Ti4WCo3 (P4/mmm)

Ti4WCo3 was derived from Ti4MoCo3 (P4/mmm) by replacing Mo by W.

Our DFT code relaxed the cell in r2SCAN, with our DFT code's soft PAW datasets, plane waves to 500 eV, Gaussian smearing of 0.1 eV. A copy was also relaxed with the hybrid HSE06 (our DFT code) and PBEsol (our DFT code).

Computing times, on virtual CPUs of a shared AMD EPYC server
Method | k-points | One run
r2SCAN (our DFT code) | 13×13×4 | 72 s on 1 CPU
r2SCAN (VASP) | 13×13×4 | not given
PBEsol (our DFT code) | 13×13×4 | 46 s on 1 CPU
r2SCAN+rVV10 (our DFT code) | 13×13×4 | 57 s on 1 CPU
MS0 (VASP) | 13×13×4 | not given
HSE06 (our DFT code) | 11×11×3 | 55 s on 6 CPUs
HSE12 (our DFT code) | 11×11×3 | 60 s on 6 CPUs
One run is the wall time to compute the 8-atom cell from scratch, at fixed geometry with those k-points, plus any analysis of its bands, orbitals and charges, which differs between methods.

The properties listed below are for a state with no moment on Co. HSE06 tends to make a metal's bands too wide and its moments too large, so a GGA is often nearer to measurement. The density of states is a broadened average over interpolated bands, and can be 20% or more from the value at the Fermi level itself. A review of the runs doubts the formation energy from r2SCAN (our DFT code) and r2SCAN+rVV10 (our DFT code), as a missing or small moment may come from starting with too little spin, or none.

data_Ti4WCo3
_symmetry_space_group_name_H-M 'P4/mmm'
_symmetry_Int_Tables_number 123
_cell_length_a 3.036
_cell_length_b 3.036
_cell_length_c 11.873
_cell_angle_alpha 90
_cell_angle_beta 90
_cell_angle_gamma 90
loop_
_atom_site_label
_atom_site_fract_x
_atom_site_fract_y
_atom_site_fract_z
Ti1 0 0 0.1345
Ti2 0 0 0.3791
Co1 0.5 0.5 0.5
Co2 0.5 0.5 0.2649
W1 0.5 0.5 0

Property | Method and value
Formation energy (eV/atom) | r2SCAN gives −0.203, HSE06 gives −0.052, PBEsol gives −0.305
Volume per atom (Å³) | r2SCAN gives 13.68, HSE06 gives 13.60, PBEsol gives 13.40
Bulk modulus (GPa) | PBEsol gives 195
Density of states at E_F (states/eV per atom) | r2SCAN gives 0.89, HSE06 gives 0.61, PBEsol gives 0.95
Shear modulus (GPa) | PBEsol gives 60
Debye temperature from elasticity (K) | PBEsol gives 373

It has no band gap in r2SCAN, and the states at the Fermi level are mainly Co d and Ti d. It has none in HSE06 or HSE12 either. The force field EAM disagrees on the volume per atom, giving 14.93 Å³.

At 0 K, r2SCAN finds no imaginary vibration at the zone centre, though HSE06 finds it unstable against strain.